Relaxed structures: Be2B

The outermost plane of Be on both faces of a (111) film of Be2B was replaced by Sc, Ti or Mn. The film has 12 atoms in its cell. They relaxed, at the in-plane lattice that an earlier step gave it.

A (111) film of Be2B, about 11 Å thick, relaxed in PBE (GPAW):
12
Lattice="3.2391 0 0 -1.6196 2.8051 0 0 0 22.2565" pbc="T T F"
Be 0 0 6.706
B 1.62 0.935 7.165
Be 0 1.87 7.709
Be 1.62 0.935 9.147
B 0 1.87 9.825
Be 0 0 10.428
Be 0 1.87 11.829
B 0 0 12.432
Be 1.62 0.935 13.11
Be 0 0 14.547
B 1.62 0.935 15.092
Be 0 1.87 15.551

A (111) film of Be2B, about 11 Å thick, with Sc for the outermost Be, relaxed in PBE (GPAW):
12
Lattice="3.2391 0 0 -1.6196 2.8051 0 0 0 21.8475" pbc="T T F"
Sc 0 0 5.612
B 1.62 0.935 6.947
Be 0 1.87 7.617
Be 1.62 0.935 8.916
B 0 1.87 9.579
Be 0 0 10.3
Be 0 1.87 11.547
B 0 0 12.269
Be 1.62 0.935 12.931
Be 0 0 14.23
B 1.62 0.935 14.9
Sc 0 1.87 16.236

A (111) film of Be2B, about 11 Å thick, with Ti for the outermost Be, spin-polarized, relaxed in PBE (GPAW):
12
Lattice="3.2391 0 0 -1.6196 2.8051 0 0 0 21.8475" pbc="T T F"
Ti 0 0 5.809
B 1.62 0.935 6.895
Be 0 1.87 7.595
Be 1.62 0.935 8.945
B 0 1.87 9.579
Be 0 0 10.292
Be 0 1.87 11.555
B 0 0 12.268
Be 1.62 0.935 12.903
Be 0 0 14.252
B 1.62 0.935 14.953
Ti 0 1.87 16.039

A (111) film of Be2B, about 11 Å thick, with Mn for the outermost Be, spin-polarized, relaxed in PBE (GPAW):
12
Lattice="3.2391 0 0 -1.6196 2.8051 0 0 0 21.8475" pbc="T T F"
Mn 0 0 6.014
B 1.62 0.935 6.858
Be 0 1.87 7.629
Be 1.62 0.935 8.984
B 0 1.87 9.576
Be 0 0 10.28
Be 0 1.87 11.568
B 0 0 12.271
Be 1.62 0.935 12.864
Be 0 0 14.218
B 1.62 0.935 14.989
Mn 0 1.87 15.833
